Relaxed structures: ZrTaCN

In ZrTaCN, every Zr atom was replaced by Ti, Mo or Hf. Each began in the structure of ZrTaCN, and the atoms and the lattice relaxed within its symmetry.

ZrTaCN (P3m1), relaxed in PBEsol (our DFT code):
{"group": "P3m1", "cell": {"a": 3.113, "c": 5.418}, "sites": [["C", "1a", 0, 0, 0.4885], ["N", "1a", 0, 0, 0.0109], ["Ta", "1b", "1/3", "2/3", 0.2562], ["Zr", "1c", "2/3", "1/3", 0.7444]]}

ZrTaCN (P3m1), relaxed in revPBE (GPAW):
{"group": "P3m1", "cell": {"a": 3.149, "c": 5.487}, "sites": [["C", "1a", 0, 0, 0.4894], ["N", "1a", 0, 0, 0.0099], ["Ta", "1b", "1/3", "2/3", 0.2575], ["Zr", "1c", "2/3", "1/3", 0.7432]]}

ZrTaCN (P3m1), relaxed in r2SCAN (our DFT code):
{"group": "P3m1", "cell": {"a": 3.13, "c": 5.463}, "sites": [["C", "1a", 0, 0, 0.4885], ["N", "1a", 0, 0, 0.0106], ["Ta", "1b", "1/3", "2/3", 0.2581], ["Zr", "1c", "2/3", "1/3", 0.7429]]}

TiTaCN (P3m1), relaxed in PBEsol (our DFT code):
{"group": "P3m1", "cell": {"a": 3.004, "c": 5.219}, "sites": [["C", "1a", 0, 0, 0.5051], ["N", "1a", 0, 0, 0.9967], ["Ta", "1b", "1/3", "2/3", 0.2564], ["Ti", "1c", "2/3", "1/3", 0.7417]]}

TiTaCN (P3m1), relaxed in revPBE (GPAW):
{"group": "P3m1", "cell": {"a": 3.044, "c": 5.304}, "sites": [["C", "1a", 0, 0, 0.505], ["N", "1a", 0, 0, 0.998], ["Ta", "1b", "1/3", "2/3", 0.2574], ["Ti", "1c", "2/3", "1/3", 0.7397]]}

TiTaCN (P3m1), relaxed in r2SCAN (our DFT code):
{"group": "P3m1", "cell": {"a": 3.018, "c": 5.264}, "sites": [["C", "1a", 0, 0, 0.5055], ["N", "1a", 0, 0, 0.9976], ["Ta", "1b", "1/3", "2/3", 0.2576], ["Ti", "1c", "2/3", "1/3", 0.7393]]}

MoTaCN (P3m1), relaxed in PBEsol (our DFT code):
{"group": "P3m1", "cell": {"a": 2.937, "c": 5.49}, "sites": [["C", "1a", 0, 0, 0.5084], ["Mo", "1c", "2/3", "1/3", 0.746], ["N", "1a", 0, 0, 0.9928], ["Ta", "1b", "1/3", "2/3", 0.2528]]}

MoTaCN (P3m1), relaxed in revPBE (GPAW):
{"group": "P3m1", "cell": {"a": 2.972, "c": 5.565}, "sites": [["C", "1a", 0, 0, 0.5087], ["Mo", "1c", "2/3", "1/3", 0.7453], ["N", "1a", 0, 0, 0.9927], ["Ta", "1b", "1/3", "2/3", 0.2533]]}

MoTaCN (P3m1), relaxed in r2SCAN (our DFT code):
{"group": "P3m1", "cell": {"a": 2.944, "c": 5.558}, "sites": [["C", "1a", 0, 0, 0.5091], ["Mo", "1c", "2/3", "1/3", 0.746], ["N", "1a", 0, 0, 0.9915], ["Ta", "1b", "1/3", "2/3", 0.2534]]}

HfTaCN (P3m1), relaxed in revPBE (GPAW):
{"group": "P3m1", "cell": {"a": 3.138, "c": 5.476}, "sites": [["C", "1a", 0, 0, 0.4913], ["Hf", "1c", "2/3", "1/3", 0.7429], ["N", "1a", 0, 0, 0.0078], ["Ta", "1b", "1/3", "2/3", 0.258]]}

TiTaCN (P3m1), held on the lattice of ZrTaCN, relaxed in PBEsol (our DFT code):
{"group": "P3m1", "cell": {"a": 3.113, "c": 5.418}, "sites": [["C", "1a", 0, 0, 0.5026], ["N", "1a", 0, 0, 0.0025], ["Ta", "1b", "1/3", "2/3", 0.2586], ["Ti", "1c", "2/3", "1/3", 0.7362]]}

TiTaCN (P3m1), held on the lattice of ZrTaCN, relaxed in revPBE (GPAW):
{"group": "P3m1", "cell": {"a": 3.149, "c": 5.487}, "sites": [["C", "1a", 0, 0, 0.5028], ["N", "1a", 0, 0, 0.0041], ["Ta", "1b", "1/3", "2/3", 0.2593], ["Ti", "1c", "2/3", "1/3", 0.7338]]}

TiTaCN (P3m1), held on the lattice of ZrTaCN, relaxed in r2SCAN (our DFT code):
{"group": "P3m1", "cell": {"a": 3.13, "c": 5.464}, "sites": [["C", "1a", 0, 0, 0.5033], ["N", "1a", 0, 0, 0.0039], ["Ta", "1b", "1/3", "2/3", 0.2596], ["Ti", "1c", "2/3", "1/3", 0.7332]]}
